Computed properties of AgSr2Br5 (C2/c)

AgSr2Br5 was modelled from AgPb2Br5 (C2/c) by replacing Pb by Sr.

How was it computed?
We optimised the atoms and lattice with plane-wave r2SCAN in our DFT code, keeping the symmetry. We then ran the hybrid HSE06 (our DFT code) on the result. For comparison we relaxed it with PBEsol (our DFT code) and the machine-learned potential PET-OMat-S.

Computing times, on virtual CPUs of a shared AMD EPYC server
Method | k-points | One run
r2SCAN (our DFT code) | 4×4×3 | 97 s on 1 CPU
PBEsol (our DFT code) | 4×4×3 | 56 s on 1 CPU
r2SCAN+rVV10+SOC (our DFT code) | 4×4×3 | 1.7 min on 6 CPUs
HSE06 (our DFT code) | 2×2×2 | 77 s on 1 CPU
M06-SX (VASP) | 2×2×2 | not given
PET-OMat-S | n/a | under 1 s on 1 CPU
One run is the wall time to compute the 16-atom cell from scratch, at fixed geometry with those k-points, plus any analysis of its bands, orbitals and charges, which differs between methods.

The formation energy's elemental references include the Br2 molecule.

Where are the atoms?
data_AgSr2Br5
_symmetry_space_group_name_H-M 'C2/c'
_symmetry_Int_Tables_number 15
_cell_length_a 16.766
_cell_length_b 7.226
_cell_length_c 7.997
_cell_angle_alpha 90
_cell_angle_beta 96.25
_cell_angle_gamma 90
loop_
_atom_site_label
_atom_site_fract_x
_atom_site_fract_y
_atom_site_fract_z
Br1 0 0.068 0.25
Br2 0.4123 0.1201 0.0744
Br3 0.2197 0.0797 0.3179
Ag1 0.25 0.25 0
Sr1 0.1037 0.2263 0.5734

Sr has 8 Br at 3.07 to 3.42 Å; Ag has 6 Br at 2.81 to 2.92 Å.

What does the calculation predict?
Property | r2SCAN | HSE06 | PBEsol | PET-OMat-S
Band gap (eV) | 2.81 | 3.53 | 2.08 | n/a
Formation energy (eV/atom) | −2.047 | n/a | −1.820 | −1.815
Volume per atom (Å³) | 30.10 | n/a | 28.67 | 31.04
Mean static permittivity | 10.4 | n/a | 10.7 | n/a
Bulk modulus (GPa) | n/a | n/a | 33 | 25
Harmonic-mean electron mass (m_e) | 0.355 | n/a | 0.312 | n/a

In r2SCAN the gap is nearly direct; the valence edge is mainly Br p and Ag d. MGGAC in the program VASP has no result, as it failed a test of convergence.

What is known of its stability?
At 0 K, r2SCAN finds no imaginary vibration at the zone centre.